Relaxed structures: Ca2SnO4

In Ca2SnO4, one Ca atom in 8 was replaced by Zr or Mo. All runs used one cell of 28 atoms, in which the atoms and the lattice relaxed.

Zr substituting for Ca in Ca2SnO4 (Pbam), 1 in 8, relaxed in r2SCAN:
28
Lattice="0.0258 0.0179 6.6127 5.7582 0.0337 3.3286 0.0424 9.7377 0.0264" pbc="T T T"
O 1.82 2.699 1.473
O 0.814 7.882 1.623
O 1.266 0.473 3.28
Ca 3.192 1.754 3.276
Ca 0.419 3.258 3.274
Ca 5.432 6.592 3.307
Ca 2.515 7.95 3.306
O 4.453 9.366 3.318
O 1.376 5.348 3.712
O 4.758 4.357 3.849
O 4.986 1.916 4.838
Sn 5.764 0.044 4.936
O 2.053 2.951 5.02
Sn 2.932 4.883 4.956
O 3.684 6.789 4.96
O 0.835 7.922 4.984
O 1.288 0.567 6.542
O 4.193 4.372 6.532
Ca 3.391 1.842 6.583
Zr 0.499 3.06 6.648
O 1.583 5.128 6.621
Ca 5.377 6.694 6.629
Ca 2.552 8.075 6.599
O 4.48 9.438 6.636
Sn 3.016 4.882 8.243
O 3.735 6.904 8.222
Sn 5.757 0.06 8.266
O 5.069 2.046 8.387

Zr substituting for Ca in Ca2SnO4 (Pbam), 1 in 8, relaxed in PBEsol:
28
Lattice="0.0206 0.02 6.613 5.7363 0.0378 3.3244 0.0476 9.6687 0.0296" pbc="T T T"
O 1.814 2.68 1.485
Sn 0.006 0.015 1.615
O 0.823 7.81 1.633
O 1.27 0.475 3.289
Ca 3.194 1.747 3.283
Ca 0.429 3.21 3.282
Ca 5.402 6.559 3.319
Ca 2.506 7.895 3.314
O 4.432 9.301 3.328
O 1.423 5.308 3.636
O 4.676 4.325 3.763
O 4.96 1.934 4.842
O 2.035 2.914 5.024
Sn 2.921 4.852 4.964
O 3.676 6.764 4.977
O 0.844 7.842 4.995
O 1.284 0.582 6.547
O 4.213 4.353 6.512
Ca 3.378 1.845 6.59
Zr 0.493 3.043 6.643
O 1.525 5.068 6.591
Ca 5.359 6.635 6.639
Ca 2.547 8.029 6.612
O 4.455 9.381 6.64
O 3.735 6.883 8.237
Sn 5.73 0.059 8.268
Sn 2.997 4.849 8.261
O 5.039 2.052 8.388

Zr substituting for Ca in Ca2SnO4 (Pbam), 1 in 8, relaxed in r2SCAN+D3(BJ)-ATM:
28
Lattice="0.0245 0.0175 6.5937 5.7456 0.0311 3.318 0.0384 9.7006 0.0259" pbc="T T T"
O 1.82 2.687 1.47
O 0.809 7.846 1.617
O 1.263 0.472 3.27
Ca 3.185 1.749 3.265
Ca 0.416 3.242 3.262
Ca 5.415 6.567 3.295
Ca 2.504 7.92 3.295
O 4.437 9.327 3.307
O 1.369 5.328 3.698
O 4.748 4.343 3.842
O 4.975 1.91 4.824
Sn 5.75 0.04 4.92
Sn 2.924 4.864 4.94
O 3.673 6.767 4.945
O 2.047 2.936 5.003
O 0.829 7.887 4.968
O 1.285 0.565 6.522
O 4.182 4.352 6.516
Ca 3.383 1.832 6.563
Zr 0.498 3.05 6.627
O 1.577 5.11 6.603
Ca 5.359 6.662 6.607
Ca 2.541 8.041 6.579
O 4.464 9.397 6.614
Sn 5.742 0.056 8.24
Sn 3.006 4.86 8.226
O 3.723 6.879 8.199
O 5.054 2.039 8.361

Mo substituting for Ca in Ca2SnO4 (Pbam), 1 in 8, spin-polarized, relaxed in r2SCAN (doubtful: the result may have an error that comes from the set-up or the analysis):
28
Lattice="0 0 6.5439 5.7326 0.0067 3.2719 0.0116 9.7472 0" pbc="T T T"
O 1.969 3.004 1.545
O 0.822 7.88 1.625
O 1.251 0.499 3.272
Ca 3.211 1.802 3.272
Ca 0.39 3.177 3.272
O 4.201 4.278 3.272
O 1.602 5.328 3.272
Ca 5.393 6.528 3.272
Ca 2.521 7.99 3.272
O 4.407 9.349 3.272
O 4.954 1.945 4.853
Sn 2.889 4.879 4.92
O 3.733 6.75 4.887
O 0.822 7.88 4.919
Sn 5.697 9.727 4.928
O 1.969 3.004 4.998
O 1.205 0.714 6.544
Ca 3.311 1.839 6.544
Mo 0.426 2.705 6.544
O 4.173 4.365 6.544
O 1.696 5.493 6.544
Ca 5.386 6.617 6.544
Ca 2.5 7.899 6.544
O 4.362 9.358 6.544
O 4.954 1.945 8.234
Sn 2.889 4.879 8.167
O 3.733 6.75 8.2
Sn 5.697 9.727 8.159

Mo substituting for Ca in Ca2SnO4 (Pbam), 1 in 8, spin-polarized, relaxed in PBEsol (doubtful: the result may have an error that comes from the set-up or the analysis):
28
Lattice="0 0 6.5319 5.7071 0.0118 3.2659 0.0203 9.7083 0" pbc="T T T"
O 1.951 2.985 1.534
O 0.832 7.833 1.62
O 1.256 0.499 3.266
Ca 3.204 1.796 3.266
Ca 0.397 3.155 3.266
O 4.22 4.246 3.266
O 1.599 5.308 3.266
Ca 5.378 6.497 3.266
Ca 2.515 7.957 3.266
O 4.37 9.318 3.266
O 4.928 1.964 4.841
Sn 2.889 4.855 4.911
O 3.735 6.733 4.876
O 0.832 7.833 4.912
Sn 5.674 9.692 4.92
O 1.951 2.985 4.998
O 1.184 0.748 6.532
Ca 3.287 1.841 6.532
Mo 0.406 2.705 6.532
O 4.18 4.349 6.532
O 1.697 5.485 6.532
Ca 5.374 6.589 6.532
Ca 2.497 7.854 6.532
O 4.327 9.328 6.532
Sn 5.674 9.692 8.144
O 4.928 1.964 8.223
Sn 2.889 4.855 8.152
O 3.735 6.733 8.188

Mo substituting for Ca in Ca2SnO4 (Pbam), 1 in 8, spin-polarized, relaxed in r2SCAN+D3(BJ)-ATM (doubtful: the result may have an error that comes from the set-up or the analysis):
28
Lattice="0 0 6.527 5.7197 0.0084 3.2635 0.0145 9.7026 0" pbc="T T T"
O 1.969 2.988 1.544
O 0.82 7.839 1.62
O 1.251 0.496 3.263
Ca 3.205 1.796 3.263
Ca 0.392 3.161 3.263
O 4.197 4.257 3.263
O 1.6 5.307 3.263
Ca 5.383 6.498 3.263
Ca 2.514 7.954 3.263
O 4.398 9.307 3.263
O 4.941 1.941 4.844
Sn 2.886 4.857 4.907
O 3.725 6.726 4.874
O 0.82 7.839 4.907
Sn 5.687 9.685 4.914
O 1.969 2.988 4.983
O 1.205 0.703 6.527
Ca 3.303 1.829 6.527
Mo 0.425 2.702 6.527
O 4.169 4.348 6.527
O 1.692 5.464 6.527
Ca 5.374 6.588 6.527
Ca 2.494 7.87 6.527
O 4.355 9.314 6.527
Sn 2.886 4.857 8.147
Sn 5.687 9.685 8.14
O 4.941 1.941 8.21
O 3.725 6.726 8.18
